Relaxed structures: SrTiO3

Biaxial strain was applied to SrTiO3 in the (001) plane. Positive strain is tensile. The atoms and the rest of the lattice relaxed, so that the only stress is the imposed one.

SrTiO3 (Pm-3m), -0.5% biaxial strain in the (001) plane, relaxed in PBE (VASP):
{"group": "P4/mmm", "cell": {"a": 3.921, "c": 3.954}, "sites": [["O", "1c", 0.5, 0.5, 0], ["O", "2e", 0, 0.5, 0.5], ["Sr", "1a", 0, 0, 0], ["Ti", "1d", 0.5, 0.5, 0.5]]}

SrTiO3 (Pm-3m), +1% biaxial strain in the (001) plane, other dimensions held, relaxed in PBE (VASP):
{"group": "P4/mmm", "cell": {"a": 3.981, "c": 3.941}, "sites": [["O", "1c", 0.5, 0.5, 0], ["O", "2e", 0, 0.5, 0.5], ["Sr", "1a", 0, 0, 0], ["Ti", "1d", 0.5, 0.5, 0.5]]}
